Relaxed structures: Ba2H3Br

In Ba2H3Br, one Br atom in 9 was replaced by S, Cl or Se. All runs used one cell of 54 atoms, in which the atoms and the lattice relaxed.

Ba2H3Br (P-3m1), relaxed in r2SCAN:
{"group": "P-3m1", "cell": {"a": 4.457, "c": 7.623}, "sites": [["Ba", "2d", "1/3", "2/3", 0.8033], ["Br", "1b", 0, 0, 0.5], ["H", "1a", 0, 0, 0], ["H", "2d", "1/3", "2/3", 0.1517]]}

Ba2H3Br (P-3m1), relaxed in PBEsol:
{"group": "P-3m1", "cell": {"a": 4.386, "c": 7.469}, "sites": [["Ba", "2d", "1/3", "2/3", 0.1982], ["Br", "1b", 0, 0, 0.5], ["H", "1a", 0, 0, 0], ["H", "2d", "1/3", "2/3", 0.8493]]}

Ba2H3Br (P-3m1), relaxed in r2SCAN+D4:
{"group": "P-3m1", "cell": {"a": 4.435, "c": 7.598}, "sites": [["Ba", "2d", "1/3", "2/3", 0.1968], ["Br", "1b", 0, 0, 0.5], ["H", "1a", 0, 0, 0], ["H", "2d", "1/3", "2/3", 0.8479]]}

S substituting for Br in Ba2H3Br (P-3m1), 1 in 9, spin-polarized, relaxed in r2SCAN:
{"group": "R-3m", "cell": {"a": 13.357, "c": 22.764}, "sites": [["Ba", "18h", 0.1066, 0.2132, 0.0946], ["Ba", "18h", 0.1081, 0.5541, 0.1019], ["Ba", "18h", 0.1103, 0.2207, 0.7678], ["Br", "6c", 0, 0, 0.3337], ["Br", "18f", 0, 0.3378, 0], ["H", "3b", 0, 0, 0.5], ["H", "6c", 0, 0, 0.1659], ["H", "18g", 0, 0.3318, 0.5], ["H", "18h", 0.1079, 0.5539, 0.5492], ["H", "18h", 0.1096, 0.5548, 0.2175], ["H", "18h", 0.1103, 0.2205, 0.2136], ["S", "3a", 0, 0, 0]]}

S substituting for Br in Ba2H3Br (P-3m1), 1 in 9, spin-polarized, relaxed in PBEsol:
{"group": "R-3m", "cell": {"a": 13.134, "c": 22.347}, "sites": [["Ba", "18h", 0.1068, 0.2136, 0.0944], ["Ba", "18h", 0.1083, 0.5542, 0.1015], ["Ba", "18h", 0.1104, 0.2208, 0.7672], ["Br", "6c", 0, 0, 0.3339], ["Br", "18f", 0, 0.3379, 0], ["H", "3b", 0, 0, 0.5], ["H", "6c", 0, 0, 0.1662], ["H", "18g", 0, 0.3323, 0.5], ["H", "18h", 0.1081, 0.554, 0.5486], ["H", "18h", 0.1092, 0.5546, 0.2172], ["H", "18h", 0.1103, 0.2206, 0.2127], ["S", "3a", 0, 0, 0]]}

S substituting for Br in Ba2H3Br (P-3m1), 1 in 9, spin-polarized, relaxed in r2SCAN+D4:
{"group": "R-3m", "cell": {"a": 13.292, "c": 22.696}, "sites": [["Ba", "18h", 0.1067, 0.2133, 0.0947], ["Ba", "18h", 0.1082, 0.5541, 0.1018], ["Ba", "18h", 0.1104, 0.2207, 0.7677], ["Br", "6c", 0, 0, 0.3338], ["Br", "18f", 0, 0.3379, 0], ["H", "3b", 0, 0, 0.5], ["H", "6c", 0, 0, 0.1659], ["H", "18g", 0, 0.332, 0.5], ["H", "18h", 0.1079, 0.554, 0.5492], ["H", "18h", 0.1096, 0.5548, 0.2176], ["H", "18h", 0.1103, 0.2206, 0.2136], ["S", "3a", 0, 0, 0]]}

Cl substituting for Br in Ba2H3Br (P-3m1), 1 in 9, relaxed in r2SCAN:
{"group": "R-3m", "cell": {"a": 13.362, "c": 22.765}, "sites": [["Ba", "18h", 0.1101, 0.2202, 0.0993], ["Ba", "18h", 0.1104, 0.5552, 0.1014], ["Ba", "18h", 0.111, 0.222, 0.7682], ["Br", "6c", 0, 0, 0.3331], ["Br", "18f", 0, 0.3341, 0], ["Cl", "3a", 0, 0, 0], ["H", "3b", 0, 0, 0.5], ["H", "6c", 0, 0, 0.1649], ["H", "18g", 0, 0.3345, 0.5], ["H", "18h", 0.1099, 0.555, 0.2178], ["H", "18h", 0.1108, 0.2217, 0.2162], ["H", "18h", 0.111, 0.5555, 0.5519]]}

Cl substituting for Br in Ba2H3Br (P-3m1), 1 in 9, relaxed in PBEsol:
{"group": "R-3m", "cell": {"a": 13.15, "c": 22.31}, "sites": [["Ba", "18h", 0.1101, 0.2201, 0.0988], ["Ba", "18h", 0.1105, 0.5552, 0.1009], ["Ba", "18h", 0.1109, 0.2219, 0.7677], ["Br", "6c", 0, 0, 0.3332], ["Br", "18f", 0, 0.3342, 0], ["Cl", "3a", 0, 0, 0], ["H", "3b", 0, 0, 0.5], ["H", "6c", 0, 0, 0.1651], ["H", "18g", 0, 0.3344, 0.5], ["H", "18h", 0.1098, 0.5549, 0.2175], ["H", "18h", 0.1109, 0.5554, 0.5513], ["H", "18h", 0.1109, 0.2218, 0.2157]]}

Cl substituting for Br in Ba2H3Br (P-3m1), 1 in 9, relaxed in r2SCAN+D4:
{"group": "R-3m", "cell": {"a": 13.297, "c": 22.686}, "sites": [["Ba", "18h", 0.1101, 0.2202, 0.0992], ["Ba", "18h", 0.1104, 0.5552, 0.1014], ["Ba", "18h", 0.111, 0.2219, 0.7682], ["Br", "6c", 0, 0, 0.3331], ["Br", "18f", 0, 0.3343, 0], ["Cl", "3a", 0, 0, 0], ["H", "3b", 0, 0, 0.5], ["H", "6c", 0, 0, 0.1648], ["H", "18g", 0, 0.3345, 0.5], ["H", "18h", 0.1099, 0.5549, 0.2179], ["H", "18h", 0.1108, 0.2217, 0.2162], ["H", "18h", 0.111, 0.5555, 0.552]]}

Se substituting for Br in Ba2H3Br (P-3m1), 1 in 9, spin-polarized, relaxed in r2SCAN:
{"group": "R-3m", "cell": {"a": 13.367, "c": 22.874}, "sites": [["Ba", "18h", 0.1079, 0.2158, 0.0967], ["Ba", "18h", 0.1087, 0.5544, 0.1015], ["Ba", "18h", 0.1105, 0.2211, 0.7672], ["Br", "6c", 0, 0, 0.334], ["Br", "18f", 0, 0.3373, 0], ["H", "3b", 0, 0, 0.5], ["H", "6c", 0, 0, 0.1678], ["H", "18g", 0, 0.3308, 0.5], ["H", "18h", 0.1081, 0.554, 0.5479], ["H", "18h", 0.1105, 0.221, 0.2147], ["H", "18h", 0.1109, 0.5555, 0.2169], ["Se", "3a", 0, 0, 0]]}

Se substituting for Br in Ba2H3Br (P-3m1), 1 in 9, spin-polarized, relaxed in PBEsol:
{"group": "R-3m", "cell": {"a": 13.143, "c": 22.459}, "sites": [["Ba", "18h", 0.1081, 0.2163, 0.0966], ["Ba", "18h", 0.1089, 0.5545, 0.1011], ["Ba", "18h", 0.1107, 0.2213, 0.7666], ["Br", "6c", 0, 0, 0.3342], ["Br", "18f", 0, 0.3372, 0], ["H", "3b", 0, 0, 0.5], ["H", "6c", 0, 0, 0.1679], ["H", "18g", 0, 0.3314, 0.5], ["H", "18h", 0.1084, 0.5542, 0.5474], ["H", "18h", 0.1105, 0.221, 0.2141], ["H", "18h", 0.1107, 0.5553, 0.2164], ["Se", "3a", 0, 0, 0]]}

Se substituting for Br in Ba2H3Br (P-3m1), 1 in 9, spin-polarized, relaxed in r2SCAN+D4:
{"group": "R-3m", "cell": {"a": 13.302, "c": 22.807}, "sites": [["Ba", "18h", 0.108, 0.216, 0.0968], ["Ba", "18h", 0.1088, 0.5544, 0.1015], ["Ba", "18h", 0.1106, 0.2212, 0.7672], ["Br", "6c", 0, 0, 0.334], ["Br", "18f", 0, 0.3373, 0], ["H", "3b", 0, 0, 0.5], ["H", "6c", 0, 0, 0.1678], ["H", "18g", 0, 0.331, 0.5], ["H", "18h", 0.1081, 0.5541, 0.5479], ["H", "18h", 0.1105, 0.2211, 0.2148], ["H", "18h", 0.1109, 0.5555, 0.2169], ["Se", "3a", 0, 0, 0]]}
